Relaxed structures: Ir4CuAl5

Films of Ir4CuAl5 were cut with (110) or (101) faces. Each has the bulk's composition, and bare surfaces. Indices refer to the conventional cell of the ordered crystal (P4/mmm). On the cubic axes of the simpler crystal in which Cu and Ir aren't told apart, (110) is of the type {110} and (101) is of the type {510}. The in-plane lattice was held at the bulk's, and all atoms relaxed.

Ir4CuAl5 (P4/mmm), relaxed in r2SCAN+D3(BJ):
{"group": "P4/mmm", "cell": {"a": 2.965, "c": 14.922}, "sites": [["Al", "1d", 0.5, 0.5, 0.5], ["Al", "2h", 0.5, 0.5, 0.0967], ["Al", "2h", 0.5, 0.5, 0.2982], ["Cu", "1a", 0, 0, 0], ["Ir", "2g", 0, 0, 0.1971], ["Ir", "2g", 0, 0, 0.3995]]}

The (110) surface of Ir4CuAl5 (P4/mmm), 8.4 Å film, relaxed in r2SCAN+D3(BJ):
40
Lattice="14.9247 0 0 0 4.1928 0 0 0 19.3094" pbc="T T F"
Al 1.548 0 6.441
Al 4.506 0 6.368
Al 7.462 0 6.362
Al 10.418 0 6.368
Al 13.376 0 6.441
Cu 0 2.096 6.53
Ir 2.966 2.096 6.581
Ir 5.976 2.096 6.571
Ir 8.948 2.096 6.571
Ir 11.958 2.096 6.581
Cu 0 0 8.61
Ir 2.975 0 8.648
Ir 5.976 0 8.636
Ir 8.948 0 8.636
Ir 11.95 0 8.648
Al 1.487 2.096 8.585
Al 4.491 2.096 8.578
Al 7.462 2.096 8.579
Al 10.434 2.096 8.578
Al 13.437 2.096 8.585
Al 1.487 0 10.724
Al 4.491 0 10.731
Al 7.462 0 10.73
Al 10.434 0 10.731
Al 13.437 0 10.724
Cu 0 2.096 10.7
Ir 2.975 2.096 10.661
Ir 5.976 2.096 10.674
Ir 8.948 2.096 10.674
Ir 11.95 2.096 10.661
Ir 2.966 0 12.729
Ir 5.976 0 12.739
Ir 8.948 0 12.739
Ir 11.958 0 12.729
Cu 0 0 12.779
Al 1.548 2.096 12.869
Al 4.506 2.096 12.941
Al 7.462 2.096 12.947
Al 10.418 2.096 12.941
Al 13.376 2.096 12.869

The (101) surface of Ir4CuAl5 (P4/mmm), 8.8 Å film, relaxed in r2SCAN:
30
Lattice="15.294 0 0 0 2.9785 0 0 0 21.1863" pbc="T T F"
Al 0.938 1.489 6.549
Ir 8.923 0 6.705
Al 4.107 1.489 7.212
Ir 11.814 0 7.315
Cu 14.452 0 7.409
Al 7.192 1.489 7.548
Ir 2.32 0 8.108
Al 10.092 1.489 8.29
Ir 5.398 0 8.73
Al 12.966 1.489 8.853
Al 0.492 1.489 9.318
Ir 8.256 0 9.517
Al 3.55 1.489 9.961
Ir 11.243 0 10.193
Cu 14.135 0 10.593
Al 6.488 1.489 10.593
Ir 1.733 0 10.993
Al 9.426 1.489 11.226
Ir 4.72 0 11.669
Al 12.484 1.489 11.868
Al 0.01 1.489 12.333
Ir 7.578 0 12.457
Al 2.884 1.489 12.897
Ir 10.656 0 13.078
Al 5.784 1.489 13.638
Cu 13.818 0 13.778
Ir 1.162 0 13.871
Al 8.869 1.489 13.974
Ir 4.053 0 14.482
Al 12.038 1.489 14.638

The (101) surface of Ir4CuAl5 (P4/mmm), 8.8 Å film, relaxed in PBEsol:
30
Lattice="15.2799 0 0 0 2.9742 0 0 0 21.1863" pbc="T T F"
Al 0.931 1.487 6.552
Ir 8.943 0 6.714
Al 4.116 1.487 7.194
Ir 11.787 0 7.317
Cu 14.391 0 7.345
Al 7.194 1.487 7.542
Ir 2.323 0 8.111
Al 10.082 1.487 8.32
Ir 5.405 0 8.732
Al 12.957 1.487 8.847
Al 0.482 1.487 9.3
Ir 8.251 0 9.526
Al 3.548 1.487 9.949
Ir 11.246 0 10.211
Cu 14.122 0 10.593
Al 6.482 1.487 10.593
Ir 1.718 0 10.976
Al 9.416 1.487 11.237
Ir 4.713 0 11.66
Al 12.482 1.487 11.886
Al 0.007 1.487 12.339
Ir 7.559 0 12.455
Al 2.882 1.487 12.866
Ir 10.641 0 13.075
Al 5.77 1.487 13.644
Cu 13.852 0 13.842
Ir 1.177 0 13.87
Al 8.848 1.487 13.992
Ir 4.021 0 14.472
Al 12.032 1.487 14.635

The (101) surface of Ir4CuAl5 (P4/mmm), 8.8 Å film, relaxed in r2SCAN+D3(BJ):
30
Lattice="15.2163 0 0 0 2.9647 0 0 0 21.1863" pbc="T T F"
Al 0.935 1.482 6.527
Ir 8.888 0 6.701
Al 4.093 1.482 7.204
Ir 11.773 0 7.313
Cu 14.403 0 7.452
Al 7.158 1.482 7.55
Ir 2.306 0 8.106
Al 10.049 1.482 8.293
Ir 5.369 0 8.735
Al 12.903 1.482 8.869
Al 0.488 1.482 9.316
Ir 8.218 0 9.517
Al 3.531 1.482 9.955
Ir 11.186 0 10.194
Cu 14.063 0 10.593
Al 6.455 1.482 10.593
Ir 1.724 0 10.992
Al 9.379 1.482 11.231
Ir 4.692 0 11.669
Al 12.422 1.482 11.871
Al 0.007 1.482 12.318
Ir 7.541 0 12.452
Al 2.861 1.482 12.893
Ir 10.604 0 13.081
Al 5.751 1.482 13.636
Cu 13.723 0 13.735
Ir 1.137 0 13.873
Al 8.817 1.482 13.983
Ir 4.022 0 14.485
Al 11.975 1.482 14.659
